Relaxed structures: TeO3

The amount of Lu in TeO3 was varied, by putting it in place of one Te atom in cells of 32 and 16 atoms. In each cell the atoms and the lattice relaxed.

Lu substituting for Te in TeO3 (R-3c), 12.5% Lu, spin-polarized, relaxed in r2SCAN:
{"group": "R-3", "cell": {"a": 9.94, "c": 13.395}, "sites": [["Lu", "3b", 0, 0, 0.5], ["O", "18f", 0.006, 0.8224, 0.7471], ["O", "18f", 0.0073, 0.831, 0.4057], ["O", "18f", 0.0083, 0.6557, 0.9064], ["O", "18f", 0.0223, 0.1688, 0.9189], ["Te", "3a", 0, 0, 0], ["Te", "9d", 0, 0.5, 0.5], ["Te", "9e", 0, 0.5, 0]]}

Lu substituting for Te in TeO3 (R-3c), 12.5% Lu, spin-polarized, relaxed in PBEsol:
{"group": "R-3", "cell": {"a": 9.985, "c": 13.452}, "sites": [["Lu", "3b", 0, 0, 0.5], ["O", "18f", 0.0052, 0.8235, 0.7482], ["O", "18f", 0.0072, 0.6577, 0.9078], ["O", "18f", 0.0095, 0.8338, 0.4065], ["O", "18f", 0.0188, 0.1687, 0.919], ["Te", "3a", 0, 0, 0], ["Te", "9d", 0, 0.5, 0.5], ["Te", "9e", 0, 0.5, 0]]}

Lu substituting for Te in TeO3 (R-3c), 12.5% Lu, spin-polarized, relaxed in HSE06:
{"group": "R-3", "cell": {"a": 9.979, "c": 13.39}, "sites": [["Lu", "3b", 0, 0, 0.5], ["O", "18f", 0.0052, 0.8168, 0.7464], ["O", "18f", 0.0084, 0.8322, 0.4045], ["O", "18f", 0.0123, 0.6915, 0.2385], ["O", "18f", 0.0275, 0.1687, 0.9186], ["Te", "3a", 0, 0, 0], ["Te", "9d", 0, 0.5, 0.5], ["Te", "9e", 0, 0.5, 0]]}

Lu substituting for Te in TeO3 (R-3c), 25% Lu, spin-polarized, relaxed in r2SCAN:
{"group": "R-3", "cell": {"a": 5.014, "c": 28.646}, "sites": [["Lu", "3a", 0, 0, 0], ["O", "18f", 0.0031, 0.6344, 0.1286], ["O", "18f", 0.0188, 0.3977, 0.3834], ["Te", "3b", 0, 0, 0.5], ["Te", "6c", 0, 0, 0.2417]]}

Lu substituting for Te in TeO3 (R-3c), 25% Lu, spin-polarized, relaxed in PBEsol:
{"group": "R-3", "cell": {"a": 5.024, "c": 28.626}, "sites": [["Lu", "3b", 0, 0, 0.5], ["O", "18f", 0.0033, 0.3633, 0.6284], ["O", "18f", 0.0174, 0.6218, 0.8828], ["Te", "3a", 0, 0, 0], ["Te", "6c", 0, 0, 0.2577]]}
